V12AlSn3 (Pmmm)

The starting structure is Materials Project mp-1229114.

Method
VASP relaxed the atoms and the lattice in PBE, with PBE PAW potentials (Al, V_pv, Sn_d), a 520 eV cutoff, Gaussian smearing of 0.1 eV and 6×5×3 k-points along the computed cell's own vectors. The spins are collinear and spin–orbit coupling is left out, so no moment has an orbital part. An atom's moment is the part within a sphere round it, so the atoms' moments needn't add up to the cell's.

Computing times, on virtual CPUs of a shared Intel Xeon server
Method | k-points | Work | Runs | Total CPU time
PBE (VASP) | 6×5×3 | 1 cell of 16 atoms, relaxed | 7 | 4.1 h
A total includes any relaxation, mostly from another method's geometry, and further runs for band edges, spin states, other properties or references, whose cells and meshes can differ.

The PBE formation energy is against the pure elements, each relaxed by the same method, and has no fitted corrections. In a test on known compounds, such values lay typically 0.05 eV per atom from measured enthalpies, and over 0.18 in one case of ten. It doesn't show whether the crystal is stable against other compounds.

Structure
The crystal is orthorhombic (Pmmm). Its 16-atom cell in fractional coordinates:
a, b, c = 4.9, 4.975, 9.819 Å; α, β, γ = 90°, 90°, 90°
Al 0.5 0.5 0.5
V 0 0.5 0.6213
V 0 0.5 0.1292
V 0.5 0.7423 0.2591
V 0.5 0.7423 0.7409
V 0.2707 0 0.5
V 0.2501 0 0
V 0 0.5 0.3787
V 0 0.5 0.8708
V 0.5 0.2577 0.2591
V 0.5 0.2577 0.7409
V 0.7293 0 0.5
V 0.7499 0 0
Sn 0.5 0.5 0
Sn 0 0 0.2513
Sn 0 0 0.7487

Spin moments in μB, in the same order of atoms:
PBE: 0.00 0.00 0.00 0.00 0.00 0.00 0.00 0.00 0.00 0.00 0.00 0.00 0.00 0.00 0.00 0.00

Results
Net spin moment of the 16-atom cell: PBE gives 0.00 μB
Formation energy: PBE gives −0.081 eV/atom
Volume: PBE gives 14.96 Å³ per atom

In PBE the state given has no atom with a moment of 0.1 μB or more, and no gap or one of under 0.1 eV. Its spins started with sizes of 2.5 μB on V. The crystal was first relaxed from a start with parallel spins, and two other patterns of signs were then tried at that geometry. Both ended with much the same moments as the first. An order that wasn't tried may lie lower. The relaxation kept the symmetry of the atoms and their starting spins. Any distortions of under 0.02 Å were then averaged out.